Relaxed structures: C4S6

In C4S6, every S atom was replaced by O or Te. Each began in the structure of C4S6, and the atoms and the lattice relaxed within its symmetry.

C4S6 (P21/c), relaxed in BEEF-vdW (VASP) (doubtful: it relaxed to a cell whose proportions differ from the given one's by over 8%):
{"group": "P2_1/c", "cell": {"a": 6.255, "b": 6.641, "c": 11.682, "beta": 108.28}, "sites": [["C", "4e", 0.0649, 0.5023, 0.9625], ["C", "4e", 0.2093, 0.1943, 0.1026], ["S", "4e", 0.0102, 0.6947, 0.8571], ["S", "4e", 0.2662, 0.185, 0.4823], ["S", "4e", 0.3499, 0.5032, 0.6722]]}

C4S6 (P21/c), relaxed in LDA (GPAW):
{"group": "P2_1/c", "cell": {"a": 5.444, "b": 6.71, "c": 9.686, "beta": 107.15}, "sites": [["C", "4e", 0.0802, 0.5087, 0.9579], ["C", "4e", 0.2169, 0.1902, 0.1025], ["S", "4e", 0.038, 0.7132, 0.847], ["S", "4e", 0.3043, 0.1763, 0.472], ["S", "4e", 0.3755, 0.5092, 0.6818]]}

C4S6 (P21/c), relaxed in HSE06+D3(BJ) (our DFT code):
{"group": "P2_1/c", "cell": {"a": 5.71, "b": 6.648, "c": 10.35, "beta": 107.93}, "sites": [["C", "4e", 0.0746, 0.507, 0.9602], ["C", "4e", 0.2135, 0.1893, 0.1025], ["S", "4e", 0.0284, 0.7102, 0.8523], ["S", "4e", 0.2897, 0.1808, 0.4768], ["S", "4e", 0.3645, 0.5112, 0.6775]]}

C4O6 (P21/c), relaxed in r2SCAN+D3(BJ) (our DFT code):
{"group": "P2_1/c", "cell": {"a": 4.742, "b": 5.795, "c": 9.123, "beta": 117.67}, "sites": [["C", "4e", 0.0809, 0.5044, 0.9591], ["C", "4e", 0.2227, 0.1962, 0.1082], ["O", "4e", 0.0058, 0.695, 0.8614], ["O", "4e", 0.2796, 0.1799, 0.4943], ["O", "4e", 0.3468, 0.0185, 0.1689]]}

C4O6 (P21/c), relaxed in HSE06+D3(BJ) (our DFT code):
{"group": "P2_1/c", "cell": {"a": 4.882, "b": 5.966, "c": 9.412, "beta": 119.48}, "sites": [["C", "4e", 0.0764, 0.503, 0.9602], ["C", "4e", 0.2194, 0.2062, 0.1078], ["O", "4e", 0.0007, 0.1867, 0.6362], ["O", "4e", 0.2696, 0.1762, 0.4965], ["O", "4e", 0.3425, 0.0347, 0.1686]]}
